Relaxed structures from a DFT study of interstitial W in MoSi2 (P6222)

They can include metastable forms and reference structures, such as a clean host or a free molecule. Learned potentials proposed many of the starting structures, and made any amorphous part.

A periodic cell (Mo24Si48W), relaxed in HSE06:
73
Lattice="0 -7.9397 -6.5772 0 -7.9397 6.5772 -9.1679 0 -6.5772" pbc="T T T"
Si -8.016 -8.608 -10.991
Si -8.906 -4.136 -9.565
Mo -5.48 -6.094 -8.962
Mo -7.98 -9.894 -8.79
Si -5.669 -8.59 -8.821
Si -8.052 -7.299 -8.849
W -7.516 -5.034 -8.015
Mo -9.162 -11.908 -6.653
Si -6.787 -10.547 -6.692
Si -4.479 -6.695 -6.683
Si -9.16 -14.608 -6.585
Si -6.868 -13.222 -6.597
Mo -4.587 -11.9 -6.572
Si -9.155 -9.206 -6.593
Si -4.587 -9.228 -6.585
Mo -2.274 -7.971 -6.557
Si -9.071 -6.537 -6.579
Mo -4.538 -4.028 -6.556
Si -6.892 -2.833 -6.614
Mo -6.864 -7.922 -6.535
Si -6.524 -5.503 -6.062
Si -7.879 -11.125 -4.691
Si -1.277 -4.699 -4.592
Si -5.659 -15.287 -4.457
Mo -8.054 -13.862 -4.465
Si -5.729 -12.606 -4.413
Mo -5.725 -9.933 -4.396
Si -3.444 -8.609 -4.362
Si -1.143 -7.33 -4.371
Mo -3.429 -5.989 -4.381
Si -8.003 -3.324 -4.382
Si -3.392 -3.328 -4.403
Mo -5.724 -2.033 -4.419
Si -3.441 -11.315 -4.346
Mo -1.172 -9.892 -4.298
Si -8.033 -8.595 -4.347
Si -5.688 -7.333 -4.328
Mo -8.032 -6.02 -4.267
Si -5.611 -4.568 -4.221
Si -3.373 -15.28 -2.273
Si -5.754 -11.334 -2.253
Mo -1.147 -13.941 -2.194
Si -3.418 -12.635 -2.227
Si -1.188 -11.278 -2.202
Mo -8.066 -9.958 -2.155
Mo -3.478 -9.985 -2.196
Si -5.717 -8.653 -2.164
Si -1.093 -8.57 -2.169
Si -3.462 -7.332 -2.185
Mo -5.7 -5.971 -2.166
Mo -1.175 -5.939 -2.231
Si -3.425 -4.669 -2.181
Si -7.969 -4.609 -2.19
Si -5.722 -3.299 -2.175
Mo -3.443 -1.997 -2.213
Si -8.041 -7.322 -2.149
Si -1.388 -3.16 -1.905
Si -2.322 -13.254 -0.093
Si -2.281 -10.635 -0.031
Si -4.595 -9.293 -0.017
Mo -6.864 -7.965 0.002
Mo -2.27 -7.998 -0.025
Si -4.55 -6.686 -0.021
Si -2.291 -5.259 0.014
Si -0.026 -1.331 0.043
Mo -0.13 -3.906 0.15
Si -2.375 -2.614 0.162
Si -3.422 -8.641 2.146
Si -1.114 -7.311 2.146
Mo -3.353 -6.018 2.092
Mo -1.1 -9.995 2.168
Si -1.193 -4.644 2.231
Si -1.103 -8.582 4.36

A periodic cell (Mo24Si48W, charge +2), relaxed in DD-RSH-CAM:
73
Lattice="0 -7.9397 -6.5772 0 -7.9397 6.5772 -9.1679 0 -6.5772" pbc="T T T"
Si -8.05 -8.606 -10.978
Mo -8.044 -9.924 -8.808
Si -5.882 -8.673 -8.838
Si -8.067 -7.31 -8.831
Mo -5.798 -5.96 -8.783
Si -8.012 -4.621 -8.798
Si -3.957 -7.492 -8.331
Si -9.066 -6.508 -6.78
Si -6.899 -13.202 -6.591
Mo -4.625 -11.841 -6.63
Si -6.883 -10.603 -6.591
Si -4.631 -9.283 -6.57
Mo -6.89 -7.952 -6.583
Mo -2.286 -7.976 -6.574
Si -6.891 -5.248 -6.588
Mo -4.59 -3.994 -6.578
Si -6.877 -2.709 -6.589
Si -9.132 -14.62 -6.538
Mo -9.152 -11.836 -6.541
Si -9.132 -1.35 -6.506
Si -4.688 -6.521 -6.415
Si -5.769 -15.218 -4.428
Mo -8.043 -13.901 -4.403
Si -5.805 -12.536 -4.421
Si -8.024 -11.256 -4.393
Si -3.433 -11.273 -4.388
Mo -5.736 -9.927 -4.385
Mo -1.156 -9.938 -4.399
Si -3.453 -8.613 -4.405
Si -5.714 -7.302 -4.356
Si -1.15 -7.309 -4.39
Mo -7.987 -5.963 -4.394
Mo -3.44 -5.955 -4.381
Si -5.762 -4.618 -4.378
Si -1.158 -4.625 -4.409
Si -3.421 -3.37 -4.392
Si -8.054 -3.346 -4.39
Mo -5.776 -2.022 -4.424
Si -7.878 -8.659 -4.324
Si -3.408 -12.677 -2.233
Si -5.735 -11.283 -2.214
Si -1.187 -11.267 -2.217
Mo -7.996 -9.965 -2.174
Mo -3.459 -9.939 -2.216
Si -5.725 -8.605 -2.204
Si -1.157 -8.612 -2.204
Si -8.022 -7.279 -2.17
Si -3.472 -7.314 -2.219
Mo -5.738 -5.963 -2.205
Mo -1.172 -5.957 -2.232
Si -7.966 -4.597 -2.179
Si -3.451 -4.629 -2.188
Si -1.199 -3.375 -2.208
Si -5.763 -3.315 -2.211
Mo -3.452 -1.992 -2.237
Mo -0.988 -13.777 -2.004
Si -4.658 -9.292 -0.098
Si -0.001 -9.288 -0.052
Si -4.633 -6.687 -0.076
Si -2.299 -13.195 0.011
Si -2.298 -10.61 -0.026
Mo -6.889 -7.967 -0.007
Mo -2.324 -7.979 -0.029
Si -2.327 -5.258 -0.037
Mo -0.024 -3.998 -0.009
Si -2.304 -2.675 -0.007
Si -0.636 -7.516 1.689
Si -3.622 -8.794 1.993
Mo -3.624 -5.856 1.976
Mo -1.166 -9.933 2.215
Si -1.207 -4.748 2.216
W -2.285 -7.375 3.273
Si -0.982 -8.806 4.56

A periodic cell (Mo24Si48W, charge +1, net moment 1 μB), relaxed in DD-RSH-CAM:
73
Lattice="0 -7.9397 -6.5772 0 -7.9397 6.5772 -9.1679 0 -6.5772" pbc="T T T"
Si -8.009 -8.627 -10.937
Mo -8.062 -9.969 -8.783
Si -5.699 -8.62 -8.774
Si -8.064 -7.329 -8.771
Mo -5.738 -5.957 -8.779
Si -8.006 -4.619 -8.756
Si -6.88 -10.655 -6.617
Si -4.591 -9.26 -6.618
Mo -6.871 -7.978 -6.62
Mo -2.332 -7.877 -6.6
Si -9.164 -6.675 -6.599
Si -4.606 -6.668 -6.602
Si -6.878 -5.261 -6.61
Mo -4.595 -3.975 -6.577
Mo -9.164 -3.929 -6.584
Si -6.869 -13.221 -6.535
Si -6.848 -2.675 -6.533
Si -9.123 -1.28 -6.501
Si -8.04 -8.745 -4.569
Si -3.437 -11.241 -4.458
Si -5.68 -7.312 -4.45
Mo -7.996 -5.93 -4.522
Si -5.739 -12.584 -4.388
Si -7.981 -11.277 -4.363
Mo -5.731 -9.949 -4.426
Mo -1.168 -9.925 -4.411
Si -3.485 -8.616 -4.417
Mo -3.398 -5.965 -4.375
Si -5.724 -4.637 -4.384
Si -7.98 -3.352 -4.376
Si -3.441 -3.326 -4.371
Si -5.677 -15.249 -4.341
Mo -8.06 -13.896 -4.335
Mo -5.664 -2.069 -4.301
Si -1.183 -4.48 -4.189
Si -1.234 -7.482 -4.083
Si -7.629 -7.483 -2.734
Si -3.53 -12.517 -2.354
Mo -1.291 -13.797 -2.35
Si -3.475 -15.207 -2.244
Si -5.782 -11.266 -2.199
Si -1.193 -11.281 -2.247
Mo -7.977 -9.908 -2.205
Mo -3.439 -9.945 -2.215
Si -3.457 -7.296 -2.184
Mo -5.73 -6.002 -2.236
Si -8.075 -4.763 -2.212
Si -3.413 -4.615 -2.188
Si -5.793 -3.378 -2.191
Mo -3.404 -1.977 -2.186
Si -5.616 -8.678 -2.103
Si -1.148 -8.713 -2.087
Mo -1.156 -5.959 -2.137
Si -1.152 -3.226 -2.115
W -8.607 -6.919 -0.796
Si -2.554 -13.121 -0.286
Mo -0.028 -11.928 0.044
Si -2.274 -10.609 0.012
Si -0.02 -9.297 -0.037
Mo -2.275 -7.982 0.014
Si -4.569 -6.709 0.003
Si -2.313 -5.259 -0.021
Mo -4.608 -3.987 -0.029
Si -2.284 -2.634 -0.016
Si -4.521 -9.313 0.059
Mo -6.675 -8.125 0.176
Si -0.87 -14.072 0.794
Mo -3.478 -5.949 2.122
Si -1.194 -4.6 2.121
Mo -1.128 -9.911 2.203
Si -3.431 -8.603 2.206
Si -1.13 -7.272 2.169
Si -1.075 -8.49 4.395

A periodic cell (Mo24Si48W), relaxed in DD-RSH-CAM:
73
Lattice="0 -7.9397 -6.5772 0 -7.9397 6.5772 -9.1679 0 -6.5772" pbc="T T T"
Si -8.016 -8.609 -10.99
Si -8.913 -4.133 -9.573
Mo -5.469 -6.097 -8.962
Mo -7.981 -9.897 -8.789
Si -5.671 -8.591 -8.818
Si -8.05 -7.303 -8.847
W -7.521 -5.032 -8.013
Si -6.785 -10.548 -6.693
Si -4.48 -6.696 -6.683
Si -9.158 -14.606 -6.585
Si -6.869 -13.223 -6.596
Mo -9.162 -11.91 -6.647
Mo -4.587 -11.904 -6.57
Si -9.156 -9.211 -6.591
Si -4.587 -9.229 -6.587
Mo -2.273 -7.971 -6.557
Si -9.079 -6.54 -6.582
Mo -4.537 -4.024 -6.556
Si -6.892 -2.826 -6.612
Mo -6.869 -7.925 -6.538
Si -6.522 -5.5 -6.068
Si -7.87 -11.122 -4.691
Si -1.282 -4.705 -4.594
Si -5.663 -15.286 -4.455
Mo -8.052 -13.865 -4.463
Si -5.73 -12.608 -4.41
Mo -5.722 -9.93 -4.403
Si -3.443 -8.609 -4.363
Si -1.143 -7.331 -4.372
Mo -3.434 -5.987 -4.384
Si -8.005 -3.326 -4.38
Si -3.393 -3.324 -4.402
Mo -5.725 -2.032 -4.418
Si -3.443 -11.315 -4.345
Mo -1.173 -9.892 -4.3
Si -8.031 -8.594 -4.346
Si -5.69 -7.331 -4.331
Mo -8.03 -6.02 -4.275
Si -5.611 -4.565 -4.219
Si -3.369 -15.283 -2.271
Si -5.753 -11.331 -2.25
Mo -1.145 -13.94 -2.197
Si -3.414 -12.631 -2.226
Si -1.183 -11.276 -2.201
Mo -8.062 -9.954 -2.158
Mo -3.474 -9.983 -2.195
Si -5.719 -8.653 -2.165
Si -1.096 -8.573 -2.169
Si -3.463 -7.332 -2.185
Mo -5.701 -5.97 -2.168
Mo -1.181 -5.947 -2.237
Si -3.426 -4.669 -2.181
Si -7.971 -4.613 -2.19
Si -5.722 -3.299 -2.174
Mo -3.443 -1.997 -2.213
Si -8.037 -7.319 -2.15
Si -1.389 -3.157 -1.902
Si -2.322 -13.256 -0.095
Si -2.279 -10.634 -0.029
Si -4.596 -9.291 -0.016
Mo -6.864 -7.964 0.004
Mo -2.272 -7.998 -0.019
Si -4.551 -6.684 -0.02
Si -2.292 -5.263 0.01
Si -0.024 -1.331 0.041
Mo -0.13 -3.905 0.153
Si -2.376 -2.615 0.164
Si -3.423 -8.639 2.148
Si -1.112 -7.312 2.146
Mo -3.353 -6.015 2.095
Mo -1.099 -9.998 2.173
Si -1.19 -4.644 2.233
Si -1.101 -8.582 4.36

A periodic cell (Mo24Si48W, charge +2), relaxed in HSE06:
73
Lattice="0 -7.9397 -6.5772 0 -7.9397 6.5772 -9.1679 0 -6.5772" pbc="T T T"
Si -8.09 -8.569 -10.927
Mo -8.032 -9.864 -8.8
Si -5.699 -8.572 -8.801
Si -8.052 -7.254 -8.774
Mo -5.731 -5.949 -8.767
Si -8.006 -4.631 -8.773
Si -6.831 -10.422 -6.667
Mo -4.548 -11.836 -6.574
Si -4.573 -9.216 -6.585
Mo -2.33 -7.96 -6.566
Mo -6.863 -7.911 -6.603
Si -9.162 -6.618 -6.582
Si -4.574 -6.627 -6.587
Si -6.883 -5.254 -6.59
Si -6.859 -2.699 -6.59
Si -6.791 -12.677 -6.133
Si -7.981 -8.748 -4.582
Si -8.005 -3.23 -4.473
Si -5.694 -15.219 -4.38
Mo -8.063 -13.875 -4.394
Si -8.037 -11.26 -4.356
Si -3.386 -11.216 -4.397
Mo -5.735 -9.889 -4.369
Mo -1.164 -9.917 -4.377
Si -3.476 -8.574 -4.371
Si -5.692 -7.263 -4.414
Mo -8.041 -5.912 -4.412
Mo -3.385 -5.937 -4.44
Si -5.738 -4.555 -4.439
Si -1.171 -4.622 -4.409
Si -3.428 -3.305 -4.403
Mo -5.693 -1.995 -4.372
Si -1.205 -7.299 -4.309
Si -5.572 -12.504 -4.217
Si -8.478 -7.608 -2.682
Mo -5.548 -5.854 -2.374
Si -8.1 -4.364 -2.394
Si -3.46 -15.214 -2.203
Mo -1.176 -13.885 -2.202
Si -3.421 -12.543 -2.213
Si -5.757 -11.205 -2.163
Si -1.229 -11.225 -2.201
Mo -8.059 -9.96 -2.205
Mo -3.443 -9.912 -2.196
Si -1.144 -8.572 -2.19
Si -5.781 -8.493 -2.172
Si -3.457 -7.264 -2.186
Mo -1.138 -5.939 -2.19
Si -3.363 -4.584 -2.219
Si -5.715 -3.285 -2.235
Si -1.16 -3.331 -2.217
Mo -3.425 -1.971 -2.205
W -7.559 -6.222 -1.112
Si -0.052 -9.232 -0.061
Si -2.335 -13.166 -0.028
Mo -4.578 -11.895 -0.028
Mo -0.002 -11.889 -0.043
Si -2.3 -10.593 -0.001
Si -4.585 -9.229 -0.024
Mo -2.292 -7.92 -0.013
Si -4.661 -6.595 -0.038
Si -2.299 -5.258 -0.017
Mo -0.001 -3.962 -0.005
Si -2.269 -2.657 -0.011
Si -0.013 -1.331 0.017
Si -0.263 -14.609 0.176
Mo -6.859 -8.117 0.169
Mo -1.135 -9.931 2.144
Si -1.175 -7.286 2.141
Si -3.458 -8.583 2.17
Mo -3.434 -5.942 2.173
Si -1.162 -4.607 2.178
Si -1.264 -8.704 4.438
